Relaxed structures: SnSi5C4Ge2

Biaxial strain was applied to SnSi5C4Ge2 in the (010) plane. Positive strain is tensile. Indices refer to the conventional cell of the ordered crystal (Cm). The atoms and the rest of the lattice relaxed, so that the only stress is the imposed one.

SnSi5C4Ge2 (Cm), relaxed in PBEsol (GPAW):
{"group": "Cm", "cell": {"a": 17.752, "b": 3.35, "c": 6.01, "beta": 107.11}, "sites": [["C", "2a", 0.1724, 0, 0.868], ["C", "2a", 0.3208, 0, 0.6637], ["C", "2a", 0.3338, 0.5, 0.1494], ["C", "2a", 0.5, 0.5, 0.0048], ["Ge", "2a", 0.0089, 0.5, 0.4822], ["Ge", "2a", 0.1697, 0.5, 0.3439], ["Si", "2a", 0.1109, 0, 0.0862], ["Si", "2a", 0.1434, 0.5, 0.6982], ["Si", "2a", 0.289, 0, 0.9599], ["Si", "2a", 0.3049, 0.5, 0.4638], ["Si", "2a", 0.4482, 0.5, 0.2319], ["Sn", "2a", 0.448, 0, 0.7978]]}

SnSi5C4Ge2 (Cm), +0.75% biaxial strain in the (010) plane, relaxed in r2SCAN (VASP):
{"group": "Cm", "cell": {"a": 17.863, "b": 3.403, "c": 6.028, "beta": 107.94}, "sites": [["C", "2a", 0.1656, 0, 0.8504], ["C", "2a", 0.1779, 0.5, 0.3353], ["C", "2a", 0.3285, 0.5, 0.1385], ["C", "2a", 0.4986, 0.5, 0.9887], ["Ge", "2a", 0.3312, 0, 0.6623], ["Ge", "2a", 0.4943, 0, 0.5169], ["Si", "2a", 0.0498, 0, 0.7615], ["Si", "2a", 0.197, 0, 0.5371], ["Si", "2a", 0.2112, 0.5, 0.041], ["Si", "2a", 0.3592, 0, 0.313], ["Si", "2a", 0.3866, 0.5, 0.91], ["Sn", "2a", 0.0502, 0.5, 0.1952]]}

SnSi5C4Ge2 (Cm), +0.75% biaxial strain in the (010) plane, relaxed in PBEsol (GPAW):
{"group": "Cm", "cell": {"a": 17.885, "b": 3.33, "c": 6.056, "beta": 107.11}, "sites": [["C", "2a", 0.1663, 0, 0.8508], ["C", "2a", 0.1788, 0.5, 0.3352], ["C", "2a", 0.3276, 0.5, 0.1329], ["C", "2a", 0.4998, 0.5, 0.9934], ["Ge", "2a", 0.3298, 0, 0.6557], ["Ge", "2a", 0.4914, 0, 0.5164], ["Si", "2a", 0.0522, 0, 0.7693], ["Si", "2a", 0.195, 0, 0.535], ["Si", "2a", 0.211, 0.5, 0.0399], ["Si", "2a", 0.3569, 0, 0.3037], ["Si", "2a", 0.3892, 0.5, 0.9154], ["Sn", "2a", 0.0521, 0.5, 0.2022]]}

SnSi5C4Ge2 (Cm), +1.5% biaxial strain in the (010) plane, relaxed in r2SCAN (VASP):
{"group": "Cm", "cell": {"a": 17.996, "b": 3.387, "c": 6.073, "beta": 107.94}, "sites": [["C", "2a", 0.1655, 0, 0.8509], ["C", "2a", 0.1776, 0.5, 0.3344], ["C", "2a", 0.3287, 0.5, 0.1391], ["C", "2a", 0.4985, 0.5, 0.9879], ["Ge", "2a", 0.3308, 0, 0.6616], ["Ge", "2a", 0.4943, 0, 0.5162], ["Si", "2a", 0.0499, 0, 0.7627], ["Si", "2a", 0.197, 0, 0.5355], ["Si", "2a", 0.2111, 0.5, 0.0407], ["Si", "2a", 0.3594, 0, 0.3141], ["Si", "2a", 0.3867, 0.5, 0.9109], ["Sn", "2a", 0.0503, 0.5, 0.196]]}

SnSi5C4Ge2 (Cm), +1.5% biaxial strain in the (010) plane, relaxed in PBEsol (GPAW):
{"group": "Cm", "cell": {"a": 18.018, "b": 3.314, "c": 6.101, "beta": 107.11}, "sites": [["C", "2a", 0.0004, 0, 0.0081], ["C", "2a", 0.1723, 0, 0.8661], ["C", "2a", 0.3215, 0, 0.6657], ["C", "2a", 0.3338, 0.5, 0.1488], ["Ge", "2a", 0.0083, 0.5, 0.4846], ["Ge", "2a", 0.1706, 0.5, 0.3445], ["Si", "2a", 0.1107, 0, 0.0833], ["Si", "2a", 0.1428, 0.5, 0.6946], ["Si", "2a", 0.2891, 0, 0.9603], ["Si", "2a", 0.305, 0.5, 0.4661], ["Si", "2a", 0.4476, 0.5, 0.2298], ["Sn", "2a", 0.4479, 0, 0.798]]}

SnSi5C4Ge2 (Cm), +2.25% biaxial strain in the (010) plane, relaxed in r2SCAN (VASP):
{"group": "Cm", "cell": {"a": 18.129, "b": 3.367, "c": 6.118, "beta": 107.94}, "sites": [["C", "2a", 0.1655, 0, 0.8519], ["C", "2a", 0.1774, 0.5, 0.3336], ["C", "2a", 0.3288, 0.5, 0.1393], ["C", "2a", 0.4985, 0.5, 0.9875], ["Ge", "2a", 0.3304, 0, 0.6601], ["Ge", "2a", 0.4942, 0, 0.5155], ["Si", "2a", 0.0503, 0, 0.7645], ["Si", "2a", 0.1969, 0, 0.5332], ["Si", "2a", 0.211, 0.5, 0.0405], ["Si", "2a", 0.3595, 0, 0.3144], ["Si", "2a", 0.387, 0.5, 0.9122], ["Sn", "2a", 0.0505, 0.5, 0.1973]]}

SnSi5C4Ge2 (Cm), +2.25% biaxial strain in the (010) plane, relaxed in PBEsol (GPAW):
{"group": "Cm", "cell": {"a": 18.151, "b": 3.304, "c": 6.146, "beta": 107.11}, "sites": [["C", "2a", 0.1661, 0, 0.8518], ["C", "2a", 0.178, 0.5, 0.3336], ["C", "2a", 0.3278, 0.5, 0.1347], ["C", "2a", 0.4994, 0.5, 0.9908], ["Ge", "2a", 0.3293, 0, 0.6553], ["Ge", "2a", 0.4921, 0, 0.5147], ["Si", "2a", 0.0525, 0, 0.7709], ["Si", "2a", 0.1952, 0, 0.5326], ["Si", "2a", 0.2108, 0.5, 0.0395], ["Si", "2a", 0.3576, 0, 0.3069], ["Si", "2a", 0.3893, 0.5, 0.9174], ["Sn", "2a", 0.052, 0.5, 0.2018]]}

SnSi5C4Ge2 (Cm), +2.25% biaxial strain in the (010) plane, other dimensions held, relaxed in r2SCAN (VASP):
{"group": "Cm", "cell": {"a": 18.129, "b": 3.416, "c": 6.118, "beta": 107.94}, "sites": [["C", "2a", 0.0016, 0, 0.0126], ["C", "2a", 0.171, 0, 0.8599], ["C", "2a", 0.3229, 0, 0.6663], ["C", "2a", 0.3346, 0.5, 0.1486], ["Ge", "2a", 0.005, 0.5, 0.4836], ["Ge", "2a", 0.169, 0.5, 0.3375], ["Si", "2a", 0.1136, 0, 0.0898], ["Si", "2a", 0.14, 0.5, 0.6842], ["Si", "2a", 0.2889, 0, 0.959], ["Si", "2a", 0.3027, 0.5, 0.4652], ["Si", "2a", 0.4504, 0.5, 0.2378], ["Sn", "2a", 0.4501, 0, 0.8054]]}

SnSi5C4Ge2 (Cm), +2.25% biaxial strain in the (010) plane, other dimensions held, relaxed in PBEsol (GPAW):
{"group": "Cm", "cell": {"a": 18.151, "b": 3.351, "c": 6.146, "beta": 107.11}, "sites": [["C", "2a", 0.166, 0, 0.8521], ["C", "2a", 0.1779, 0.5, 0.3336], ["C", "2a", 0.3281, 0.5, 0.1353], ["C", "2a", 0.4994, 0.5, 0.9914], ["Ge", "2a", 0.3295, 0, 0.656], ["Ge", "2a", 0.4926, 0, 0.5157], ["Si", "2a", 0.0522, 0, 0.7699], ["Si", "2a", 0.1952, 0, 0.5327], ["Si", "2a", 0.2109, 0.5, 0.0403], ["Si", "2a", 0.3578, 0, 0.3069], ["Si", "2a", 0.3889, 0.5, 0.9161], ["Sn", "2a", 0.0516, 0.5, 0.2001]]}
